Relaxed structures: AgIn2

A uniaxial stress strained AgIn2 along [110]. Positive strain is tensile. The atoms and the rest of the lattice relaxed, so that the only stress is the imposed one.

AgIn2 (I4/mcm), relaxed in HSEsol (doubtful: the k-mesh, or the interpolation on it, may be too coarse):
{"group": "I4/mcm", "cell": {"a": 6.849, "c": 5.535}, "sites": [["Ag", "4a", 0, 0, 0.25], ["In", "8h", 0.1555, 0.3445, 0]]}

AgIn2 (I4/mcm), +0.5% uniaxial strain along [110], relaxed in r2SCAN (doubtful: the k-mesh, or the interpolation on it, may be too coarse):
{"group": "Fmmm", "cell": {"a": 5.734, "b": 9.646, "c": 9.74}, "sites": [["Ag", "8f", 0.25, 0.25, 0.25], ["In", "8h", 0, 0.1557, 0], ["In", "8i", 0, 0, 0.3454]]}

AgIn2 (I4/mcm), +0.5% uniaxial strain along [110], relaxed in PBEsol (doubtful: the k-mesh, or the interpolation on it, may be too coarse):
{"group": "Fmmm", "cell": {"a": 5.662, "b": 9.564, "c": 9.653}, "sites": [["Ag", "8f", 0.25, 0.25, 0.25], ["In", "8h", 0, 0.1557, 0], ["In", "8i", 0, 0, 0.3453]]}

AgIn2 (I4/mcm), +0.5% uniaxial strain along [110], relaxed in HSEsol (doubtful: the k-mesh, or the interpolation on it, may be too coarse):
{"group": "Fmmm", "cell": {"a": 5.533, "b": 9.641, "c": 9.734}, "sites": [["Ag", "8f", 0.25, 0.25, 0.25], ["In", "8h", 0, 0.156, 0.5], ["In", "8i", 0, 0, 0.1549]]}

AgIn2 (I4/mcm), +0.5% uniaxial strain along [110], relaxed in HSE06 (doubtful: the k-mesh, or the interpolation on it, may be too coarse):
{"group": "Fmmm", "cell": {"a": 5.618, "b": 9.795, "c": 9.891}, "sites": [["Ag", "8f", 0.25, 0.25, 0.25], ["In", "8h", 0, 0.1557, 0.5], ["In", "8i", 0, 0, 0.1547]]}

AgIn2 (I4/mcm), +1% uniaxial strain along [110], relaxed in r2SCAN (doubtful: the k-mesh, or the interpolation on it, may be too coarse):
{"group": "Fmmm", "cell": {"a": 5.725, "b": 9.616, "c": 9.788}, "sites": [["Ag", "8f", 0.25, 0.25, 0.25], ["In", "8h", 0, 0.1562, 0], ["In", "8i", 0, 0, 0.346]]}

AgIn2 (I4/mcm), +1% uniaxial strain along [110], relaxed in PBEsol (doubtful: the k-mesh, or the interpolation on it, may be too coarse):
{"group": "Fmmm", "cell": {"a": 5.653, "b": 9.537, "c": 9.701}, "sites": [["Ag", "8f", 0.25, 0.25, 0.25], ["In", "8h", 0, 0.1561, 0], ["In", "8i", 0, 0, 0.3458]]}

AgIn2 (I4/mcm), +1% uniaxial strain along [110], relaxed in HSEsol (doubtful: the k-mesh, or the interpolation on it, may be too coarse):
{"group": "Fmmm", "cell": {"a": 5.532, "b": 9.59, "c": 9.783}, "sites": [["Ag", "8f", 0.25, 0.25, 0.25], ["In", "8h", 0, 0.1566, 0.5], ["In", "8i", 0, 0, 0.1544]]}

AgIn2 (I4/mcm), +1% uniaxial strain along [110], relaxed in HSE06 (doubtful: the k-mesh, or the interpolation on it, may be too coarse):
{"group": "Fmmm", "cell": {"a": 5.628, "b": 9.719, "c": 9.94}, "sites": [["Ag", "8f", 0.25, 0.25, 0.25], ["In", "8h", 0, 0.1565, 0], ["In", "8i", 0, 0, 0.3459]]}

AgIn2 (I4/mcm), +1.5% uniaxial strain along [110], relaxed in r2SCAN (doubtful: the k-mesh, or the interpolation on it, may be too coarse):
{"group": "Fmmm", "cell": {"a": 5.715, "b": 9.592, "c": 9.837}, "sites": [["Ag", "8f", 0.25, 0.25, 0.25], ["In", "8h", 0, 0.1566, 0], ["In", "8i", 0, 0, 0.3465]]}

AgIn2 (I4/mcm), +1.5% uniaxial strain along [110], relaxed in PBEsol (doubtful: the k-mesh, or the interpolation on it, may be too coarse):
{"group": "Fmmm", "cell": {"a": 5.64, "b": 9.517, "c": 9.749}, "sites": [["Ag", "8f", 0.25, 0.25, 0.25], ["In", "8h", 0, 0.1564, 0], ["In", "8i", 0, 0, 0.3463]]}

AgIn2 (I4/mcm), +1.5% uniaxial strain along [110], relaxed in HSEsol (doubtful: the k-mesh, or the interpolation on it, may be too coarse):
{"group": "Fmmm", "cell": {"a": 5.532, "b": 9.547, "c": 9.831}, "sites": [["Ag", "8f", 0.25, 0.25, 0.25], ["In", "8h", 0, 0.157, 0], ["In", "8i", 0, 0, 0.3462]]}

AgIn2 (I4/mcm), +1.5% uniaxial strain along [110], relaxed in HSE06 (doubtful: the k-mesh, or the interpolation on it, may be too coarse):
{"group": "Fmmm", "cell": {"a": 5.63, "b": 9.674, "c": 9.989}, "sites": [["Ag", "8f", 0.25, 0.25, 0.25], ["In", "8h", 0, 0.157, 0], ["In", "8i", 0, 0, 0.3465]]}

AgIn2 (I4/mcm), +1.5% uniaxial strain along [110], other dimensions held, relaxed in r2SCAN (doubtful: the k-mesh, or the interpolation on it, may be too coarse):
{"group": "Fmmm", "cell": {"a": 5.735, "b": 9.691, "c": 9.837}, "sites": [["Ag", "8f", 0.25, 0.25, 0.25], ["In", "8h", 0, 0.156, 0], ["In", "8i", 0, 0, 0.3458]]}

AgIn2 (I4/mcm), +1.5% uniaxial strain along [110], other dimensions held, relaxed in PBEsol (doubtful: the k-mesh, or the interpolation on it, may be too coarse):
{"group": "Fmmm", "cell": {"a": 5.666, "b": 9.605, "c": 9.749}, "sites": [["Ag", "8f", 0.25, 0.25, 0.25], ["In", "8h", 0, 0.156, 0], ["In", "8i", 0, 0, 0.3456]]}

AgIn2 (I4/mcm), +1.5% uniaxial strain along [110], other dimensions held, relaxed in HSEsol (doubtful: the k-mesh, or the interpolation on it, may be too coarse):
{"group": "Fmmm", "cell": {"a": 5.534, "b": 9.686, "c": 9.831}, "sites": [["Ag", "8f", 0.25, 0.25, 0.25], ["In", "8h", 0, 0.1562, 0.5], ["In", "8i", 0, 0, 0.1546]]}

AgIn2 (I4/mcm), +1.5% uniaxial strain along [110], other dimensions held, relaxed in HSE06 (doubtful: the k-mesh, or the interpolation on it, may be too coarse):
{"group": "Fmmm", "cell": {"a": 5.62, "b": 9.841, "c": 9.989}, "sites": [["Ag", "8f", 0.25, 0.25, 0.25], ["In", "8h", 0, 0.1559, 0.5], ["In", "8i", 0, 0, 0.1543]]}
